Relaxed structures: AlAs

A uniaxial stress strained AlAs along [0001]. Positive strain is tensile. The atoms and the rest of the lattice relaxed, so that the only stress is the imposed one.

AlAs (P63mc), relaxed in AM05 (Quantum ESPRESSO):
{"group": "P6_3mc", "cell": {"a": 4.014, "c": 6.595}, "sites": [["Al", "2b", "1/3", "2/3", 0.9999], ["As", "2b", "1/3", "2/3", 0.3746]]}

AlAs (P63mc), -2.4% uniaxial strain along [0001], relaxed in r2SCAN (VASP):
{"group": "P6_3mc", "cell": {"a": 4.023, "c": 6.429}, "sites": [["Al", "2b", "1/3", "2/3", 0.9979], ["As", "2b", "1/3", "2/3", 0.3766]]}

AlAs (P63mc), -2.4% uniaxial strain along [0001], relaxed in PBEsol (GPAW):
{"group": "P6_3mc", "cell": {"a": 4.031, "c": 6.434}, "sites": [["Al", "2b", "1/3", "2/3", 0.9976], ["As", "2b", "1/3", "2/3", 0.3769]]}

AlAs (P63mc), -2.4% uniaxial strain along [0001], relaxed in AM05 (Quantum ESPRESSO):
{"group": "P6_3mc", "cell": {"a": 4.035, "c": 6.436}, "sites": [["Al", "2b", "1/3", "2/3", 0.9975], ["As", "2b", "1/3", "2/3", 0.377]]}

AlAs (P63mc), -1.2% uniaxial strain along [0001], relaxed in r2SCAN (VASP):
{"group": "P6_3mc", "cell": {"a": 4.013, "c": 6.508}, "sites": [["Al", "2b", "1/3", "2/3", 0.999], ["As", "2b", "1/3", "2/3", 0.3755]]}

AlAs (P63mc), -1.2% uniaxial strain along [0001], relaxed in PBEsol (GPAW):
{"group": "P6_3mc", "cell": {"a": 4.021, "c": 6.514}, "sites": [["Al", "2b", "1/3", "2/3", 0.9989], ["As", "2b", "1/3", "2/3", 0.3756]]}

AlAs (P63mc), -1.2% uniaxial strain along [0001], relaxed in AM05 (Quantum ESPRESSO):
{"group": "P6_3mc", "cell": {"a": 4.024, "c": 6.515}, "sites": [["Al", "2b", "1/3", "2/3", 0.9988], ["As", "2b", "1/3", "2/3", 0.3757]]}

AlAs (P63mc), +1.2% uniaxial strain along [0001], relaxed in r2SCAN (VASP):
{"group": "P6_3mc", "cell": {"a": 3.996, "c": 6.666}, "sites": [["Al", "2b", "1/3", "2/3", 0.001], ["As", "2b", "1/3", "2/3", 0.3735]]}

AlAs (P63mc), +1.2% uniaxial strain along [0001], relaxed in PBEsol (GPAW):
{"group": "P6_3mc", "cell": {"a": 4.001, "c": 6.672}, "sites": [["Al", "2b", "1/3", "2/3", 0.001], ["As", "2b", "1/3", "2/3", 0.3735]]}

AlAs (P63mc), +1.2% uniaxial strain along [0001], relaxed in AM05 (Quantum ESPRESSO):
{"group": "P6_3mc", "cell": {"a": 4.005, "c": 6.674}, "sites": [["Al", "2b", "1/3", "2/3", 0.0009], ["As", "2b", "1/3", "2/3", 0.3736]]}

AlAs (P63mc), +2.4% uniaxial strain along [0001], relaxed in r2SCAN (VASP):
{"group": "P6_3mc", "cell": {"a": 3.988, "c": 6.745}, "sites": [["Al", "2b", "1/3", "2/3", 0.0018], ["As", "2b", "1/3", "2/3", 0.3727]]}

AlAs (P63mc), +2.4% uniaxial strain along [0001], relaxed in PBEsol (GPAW):
{"group": "P6_3mc", "cell": {"a": 3.992, "c": 6.751}, "sites": [["Al", "2b", "1/3", "2/3", 0.0019], ["As", "2b", "1/3", "2/3", 0.3726]]}

AlAs (P63mc), +2.4% uniaxial strain along [0001], relaxed in AM05 (Quantum ESPRESSO):
{"group": "P6_3mc", "cell": {"a": 3.997, "c": 6.753}, "sites": [["Al", "2b", "1/3", "2/3", 0.0018], ["As", "2b", "1/3", "2/3", 0.3727]]}

AlAs (P63mc), +2.4% uniaxial strain along [0001], other dimensions held, relaxed in r2SCAN (VASP):
{"group": "P6_3mc", "cell": {"a": 4.004, "c": 6.745}, "sites": [["Al", "2b", "1/3", "2/3", 0.0015], ["As", "2b", "1/3", "2/3", 0.373]]}

AlAs (P63mc), +2.4% uniaxial strain along [0001], other dimensions held, relaxed in PBEsol (GPAW):
{"group": "P6_3mc", "cell": {"a": 4.011, "c": 6.751}, "sites": [["Al", "2b", "1/3", "2/3", 0.0016], ["As", "2b", "1/3", "2/3", 0.3729]]}

AlAs (P63mc), +2.4% uniaxial strain along [0001], other dimensions held, relaxed in AM05 (Quantum ESPRESSO):
{"group": "P6_3mc", "cell": {"a": 4.014, "c": 6.753}, "sites": [["Al", "2b", "1/3", "2/3", 0.0014], ["As", "2b", "1/3", "2/3", 0.373]]}
